Relaxed structures: KLiTe

In KLiTe, a fraction x of the Te atoms was replaced by Se. Every composition used one cell of 12 atoms with 4 of these sites, and the atoms and the lattice relaxed.

KLiTe (Pnma), relaxed in optPBE-vdW (VASP):
{"group": "Pnma", "cell": {"a": 8.434, "b": 4.957, "c": 8.43}, "sites": [["K", "4c", 0.0047, 0.75, 0.1865], ["Li", "4c", 0.1427, 0.25, 0.4262], ["Te", "4c", 0.2038, 0.75, 0.6001]]}

KLiTe (Pnma), relaxed in r2SCAN+rVV10 (our DFT code):
{"group": "Pnma", "cell": {"a": 8.356, "b": 4.92, "c": 8.316}, "sites": [["K", "4c", 0.0055, 0.75, 0.1872], ["Li", "4c", 0.1431, 0.25, 0.4253], ["Te", "4c", 0.2037, 0.75, 0.6]]}

KLiTe (Pnma), relaxed in HSE06 (our DFT code):
{"group": "Pnma", "cell": {"a": 8.397, "b": 4.925, "c": 8.428}, "sites": [["K", "4c", 0.0045, 0.75, 0.187], ["Li", "4c", 0.1406, 0.25, 0.4276], ["Te", "4c", 0.203, 0.75, 0.5996]]}

KLiTe (Pnma), relaxed in CAM-B3LYP (our DFT code):
{"group": "Pnma", "cell": {"a": 8.375, "b": 4.873, "c": 8.659}, "sites": [["K", "4c", 0.0018, 0.75, 0.1876], ["Li", "4c", 0.1351, 0.25, 0.4355], ["Te", "4c", 0.2052, 0.75, 0.5964]]}

K4Li4Te3Se (Pm), relaxed in PBEsol (our DFT code):
{"group": "Pm", "cell": {"a": 8.174, "b": 4.811, "c": 8.187, "beta": 90.81}, "sites": [["K", "1a", 0.1929, 0, 0.0007], ["K", "1a", 0.318, 0, 0.5138], ["K", "1b", 0.676, 0.5, 0.5016], ["K", "1b", 0.8112, 0.5, 0.9946], ["Li", "1a", 0.5621, 0, 0.8559], ["Li", "1a", 0.9268, 0, 0.3553], ["Li", "1b", 0.0862, 0.5, 0.6504], ["Li", "1b", 0.4254, 0.5, 0.1258], ["Se", "1b", 0.3996, 0.5, 0.7995], ["Te", "1a", 0.5978, 0, 0.2017], ["Te", "1a", 0.8988, 0, 0.7033], ["Te", "1b", 0.1053, 0.5, 0.2974]]}

K4Li4Te3Se (Pm), relaxed in optPBE-vdW (VASP):
{"group": "Pm", "cell": {"a": 8.306, "b": 4.877, "c": 8.315, "beta": 90.83}, "sites": [["K", "1a", 0.5022, 0, 0.6752], ["K", "1a", 0.9948, 0, 0.8117], ["K", "1b", 0.0007, 0.5, 0.1926], ["K", "1b", 0.5139, 0.5, 0.3185], ["Li", "1a", 0.1252, 0, 0.4263], ["Li", "1a", 0.6493, 0, 0.0849], ["Li", "1b", 0.3555, 0.5, 0.9272], ["Li", "1b", 0.8567, 0.5, 0.5618], ["Se", "1a", 0.799, 0, 0.4001], ["Te", "1a", 0.2965, 0, 0.1048], ["Te", "1b", 0.2023, 0.5, 0.5975], ["Te", "1b", 0.704, 0.5, 0.8994]]}

K4Li4Te3Se (Pm), relaxed in HSE06 (our DFT code):
{"group": "Pm", "cell": {"a": 8.264, "b": 4.837, "c": 8.338, "beta": 90.88}, "sites": [["K", "1a", 0.5028, 0, 0.6765], ["K", "1a", 0.9951, 0, 0.8111], ["K", "1b", 0.0005, 0.5, 0.1933], ["K", "1b", 0.5133, 0.5, 0.3175], ["Li", "1a", 0.1229, 0, 0.4283], ["Li", "1a", 0.6465, 0, 0.0823], ["Li", "1b", 0.3573, 0.5, 0.9288], ["Li", "1b", 0.8592, 0.5, 0.5587], ["Se", "1a", 0.8001, 0, 0.4015], ["Te", "1a", 0.2969, 0, 0.1041], ["Te", "1b", 0.202, 0.5, 0.5969], ["Te", "1b", 0.7033, 0.5, 0.901]]}

K2Li2TeSe (Pmc21), relaxed in PBEsol (our DFT code):
{"group": "Pmc2_1", "cell": {"a": 4.717, "b": 8.11, "c": 8.052}, "sites": [["K", "2a", 0, 0.0737, 0.5036], ["K", "2b", 0.5, 0.4388, 0.508], ["Li", "2a", 0, 0.3338, 0.1326], ["Li", "2b", 0.5, 0.1909, 0.8541], ["Se", "2a", 0, 0.3558, 0.7991], ["Te", "2b", 0.5, 0.1511, 0.2026]]}

K2Li2TeSe (Pmc21), relaxed in optPBE-vdW (VASP):
{"group": "Pmc2_1", "cell": {"a": 4.775, "b": 8.269, "c": 8.166}, "sites": [["K", "2a", 0, 0.0743, 0.5042], ["K", "2b", 0.5, 0.4384, 0.5084], ["Li", "2a", 0, 0.3312, 0.1302], ["Li", "2b", 0.5, 0.1917, 0.8552], ["Se", "2a", 0, 0.3545, 0.7987], ["Te", "2b", 0.5, 0.152, 0.2034]]}

K2Li2TeSe (Pmc21), relaxed in r2SCAN+rVV10 (our DFT code):
{"group": "Pmc2_1", "cell": {"a": 4.744, "b": 8.103, "c": 8.097}, "sites": [["K", "2a", 0, 0.0742, 0.5025], ["K", "2b", 0.5, 0.4384, 0.5094], ["Li", "2a", 0, 0.3345, 0.1326], ["Li", "2b", 0.5, 0.1904, 0.854], ["Se", "2a", 0, 0.3558, 0.799], ["Te", "2b", 0.5, 0.1512, 0.2025]]}

K4Li4TeSe3 (Pm), relaxed in PBEsol (our DFT code):
{"group": "Pm", "cell": {"a": 7.923, "b": 4.629, "c": 7.983, "beta": 90.92}, "sites": [["K", "1a", 0.4985, 0, 0.6797], ["K", "1a", 0.9893, 0, 0.8075], ["K", "1b", 0.5091, 0.5, 0.3276], ["K", "1b", 0.9916, 0.5, 0.1878], ["Li", "1a", 0.1339, 0, 0.4392], ["Li", "1a", 0.6494, 0, 0.0676], ["Li", "1b", 0.3631, 0.5, 0.9157], ["Li", "1b", 0.8667, 0.5, 0.5699], ["Se", "1a", 0.8012, 0, 0.4052], ["Se", "1b", 0.1999, 0.5, 0.6008], ["Se", "1b", 0.7007, 0.5, 0.8962], ["Te", "1a", 0.2965, 0, 0.1028]]}

K4Li4TeSe3 (Pm), relaxed in optPBE-vdW (VASP):
{"group": "Pm", "cell": {"a": 8.028, "b": 4.645, "c": 8.299, "beta": 90.9}, "sites": [["K", "1a", 0.5006, 0, 0.6794], ["K", "1a", 0.9894, 0, 0.8079], ["K", "1b", 0.5089, 0.5, 0.3268], ["K", "1b", 0.9876, 0.5, 0.1875], ["Li", "1a", 0.1337, 0, 0.444], ["Li", "1a", 0.6407, 0, 0.056], ["Li", "1b", 0.3651, 0.5, 0.9211], ["Li", "1b", 0.8755, 0.5, 0.5605], ["Se", "1a", 0.8025, 0, 0.4123], ["Se", "1b", 0.2037, 0.5, 0.6001], ["Se", "1b", 0.6996, 0.5, 0.9024], ["Te", "1a", 0.2926, 0, 0.102]]}

KLiSe (Pnma), relaxed in PBEsol (our DFT code):
{"group": "Pnma", "cell": {"a": 7.791, "b": 4.544, "c": 7.848}, "sites": [["K", "4c", 0.0031, 0.75, 0.1828], ["Li", "4c", 0.1379, 0.25, 0.4305], ["Se", "4c", 0.1999, 0.75, 0.5997]]}

KLiSe (Pnma), relaxed in optPBE-vdW (VASP):
{"group": "Pnma", "cell": {"a": 7.9, "b": 4.576, "c": 8.104}, "sites": [["K", "4c", 0.0022, 0.75, 0.1826], ["Li", "4c", 0.1343, 0.25, 0.436], ["Se", "4c", 0.2008, 0.75, 0.5969]]}

KLiSe (Pnma), relaxed in r2SCAN+rVV10 (our DFT code):
{"group": "Pnma", "cell": {"a": 7.839, "b": 4.576, "c": 7.785}, "sites": [["K", "4c", 0.005, 0.75, 0.1815], ["Li", "4c", 0.1386, 0.25, 0.4287], ["Se", "4c", 0.199, 0.75, 0.6006]]}
